Relaxed structures: KCrS2O8

In KCrS2O8, one O atom in 24 (4-fold site) was replaced by N, F or Cl. All runs used one cell of 36 atoms, in which the atoms and the lattice relaxed.

KCrS2O8 (P-3), spin-polarized, relaxed in r2SCAN:
{"group": "P-3", "cell": {"a": 4.77, "c": 8.02}, "sites": [["Cr", "1b", 0, 0, 0.5], ["K", "1a", 0, 0, 0], ["O", "2d", "1/3", "2/3", 0.8907], ["O", "6g", 0.0599, 0.3557, 0.6478], ["S", "2d", "1/3", "2/3", 0.71]]}

N substituting for O (4-fold site) in KCrS2O8 (P-3), 1 in 24, spin-polarized, relaxed in r2SCAN:
{"group": "R3", "cell": {"a": 8.255, "c": 24.406}, "sites": [["Cr", "9b", 0.0005, 0.6667, 0.1668], ["K", "9b", 0.0013, 0.6673, 0.6682], ["N", "3a", 0, 0, 0.2973], ["O", "3a", 0, 0, 0.6286], ["O", "3a", 0, 0, 0.9619], ["O", "9b", 0.0003, 0.3352, 0.3715], ["O", "9b", 0.0781, 0.8832, 0.882], ["O", "9b", 0.079, 0.8841, 0.5486], ["O", "9b", 0.0807, 0.886, 0.213], ["O", "9b", 0.1949, 0.412, 0.4514], ["O", "9b", 0.195, 0.4119, 0.1177], ["O", "9b", 0.195, 0.4117, 0.7849], ["S", "3a", 0, 0, 0.2353], ["S", "3a", 0, 0, 0.5692], ["S", "3a", 0, 0, 0.9025], ["S", "9b", 0.0001, 0.3337, 0.4309]]}

N substituting for O (4-fold site) in KCrS2O8 (P-3), 1 in 24, spin-polarized, relaxed in PBEsol:
{"group": "R3", "cell": {"a": 8.222, "c": 24.847}, "sites": [["Cr", "9b", 0.0031, 0.6678, 0.4994], ["K", "9b", 0.0014, 0.6767, 0.6663], ["N", "3a", 0, 0, 0.7051], ["O", "3a", 0, 0, 0.0403], ["O", "3a", 0, 0, 0.3737], ["O", "9b", 0.0032, 0.3364, 0.9592], ["O", "9b", 0.0791, 0.5305, 0.5473], ["O", "9b", 0.0791, 0.5301, 0.2144], ["O", "9b", 0.0797, 0.5302, 0.8796], ["O", "9b", 0.196, 0.1147, 0.7898], ["O", "9b", 0.1968, 0.1171, 0.4527], ["O", "9b", 0.197, 0.1173, 0.1192], ["S", "3a", 0, 0, 0.099], ["S", "3a", 0, 0, 0.4323], ["S", "3a", 0, 0, 0.7645], ["S", "9b", 0, 0.3322, 0.2339]]}

F substituting for O (4-fold site) in KCrS2O8 (P-3), 1 in 24, spin-polarized, relaxed in r2SCAN:
{"group": "R3", "cell": {"a": 8.415, "c": 23.61}, "sites": [["Cr", "9b", 0.0011, 0.6608, 0.1683], ["F", "3a", 0, 0, 0.0284], ["K", "9b", 0.0206, 0.6861, 0.3317], ["O", "3a", 0, 0, 0.3688], ["O", "3a", 0, 0, 0.7002], ["O", "9b", 0.0164, 0.3378, 0.9674], ["O", "9b", 0.0748, 0.5235, 0.5485], ["O", "9b", 0.0759, 0.5227, 0.2216], ["O", "9b", 0.0773, 0.5266, 0.8842], ["O", "9b", 0.1906, 0.1167, 0.4515], ["O", "9b", 0.1913, 0.1217, 0.1097], ["O", "9b", 0.1915, 0.1167, 0.7825], ["S", "3a", 0, 0, 0.0965], ["S", "3a", 0, 0, 0.4303], ["S", "3a", 0, 0, 0.7619], ["S", "9b", 0.0051, 0.336, 0.9059]]}

F substituting for O (4-fold site) in KCrS2O8 (P-3), 1 in 24, spin-polarized, relaxed in PBEsol:
{"group": "R3", "cell": {"a": 8.413, "c": 23.933}, "sites": [["Cr", "9b", 0.0069, 0.6726, 0.8317], ["F", "3a", 0, 0, 0.6371], ["K", "9b", 0.0227, 0.6893, 0.002], ["O", "3a", 0, 0, 0.2959], ["O", "3a", 0, 0, 0.9644], ["O", "9b", 0.0066, 0.3516, 0.0345], ["O", "9b", 0.0675, 0.8752, 0.5558], ["O", "9b", 0.0739, 0.8821, 0.214], ["O", "9b", 0.0749, 0.8822, 0.8829], ["O", "9b", 0.1907, 0.4088, 0.7791], ["O", "9b", 0.1907, 0.4079, 0.4527], ["O", "9b", 0.1947, 0.4101, 0.117], ["S", "3a", 0, 0, 0.2349], ["S", "3a", 0, 0, 0.5688], ["S", "3a", 0, 0, 0.9032], ["S", "9b", 0.0021, 0.3302, 0.4289]]}

Cl substituting for O (4-fold site) in KCrS2O8 (P-3), 1 in 24, spin-polarized, relaxed in r2SCAN:
{"group": "R3", "cell": {"a": 8.339, "c": 25.474}, "sites": [["Cl", "3a", 0, 0, 0.6618], ["Cr", "9b", 0.0013, 0.6634, 0.4981], ["K", "9b", 0.0286, 0.6937, 0.9999], ["O", "3a", 0, 0, 0.2885], ["O", "3a", 0, 0, 0.9551], ["O", "9b", 0.0142, 0.3388, 0.0429], ["O", "9b", 0.0727, 0.8805, 0.2119], ["O", "9b", 0.0748, 0.8793, 0.5453], ["O", "9b", 0.0788, 0.8858, 0.8784], ["O", "9b", 0.1921, 0.4084, 0.4518], ["O", "9b", 0.1921, 0.4099, 0.7846], ["O", "9b", 0.1941, 0.4115, 0.1216], ["S", "3a", 0, 0, 0.2313], ["S", "3a", 0, 0, 0.5626], ["S", "3a", 0, 0, 0.898], ["S", "9b", 0.0041, 0.3356, 0.0997]]}

Cl substituting for O (4-fold site) in KCrS2O8 (P-3), 1 in 24, spin-polarized, relaxed in PBEsol:
{"group": "R3", "cell": {"a": 8.341, "c": 25.555}, "sites": [["Cl", "3a", 0, 0, 0.9929], ["Cr", "9b", 0.0013, 0.6631, 0.8315], ["K", "9b", 0.0296, 0.694, 0.3336], ["O", "3a", 0, 0, 0.2881], ["O", "3a", 0, 0, 0.6214], ["O", "9b", 0.014, 0.34, 0.3765], ["O", "9b", 0.0728, 0.8795, 0.5447], ["O", "9b", 0.073, 0.8766, 0.8787], ["O", "9b", 0.0791, 0.8849, 0.2114], ["O", "9b", 0.1931, 0.4101, 0.1181], ["O", "9b", 0.1932, 0.4085, 0.7858], ["O", "9b", 0.1955, 0.4118, 0.4552], ["S", "3a", 0, 0, 0.2308], ["S", "3a", 0, 0, 0.5641], ["S", "3a", 0, 0, 0.8957], ["S", "9b", 0.0042, 0.3359, 0.4335]]}
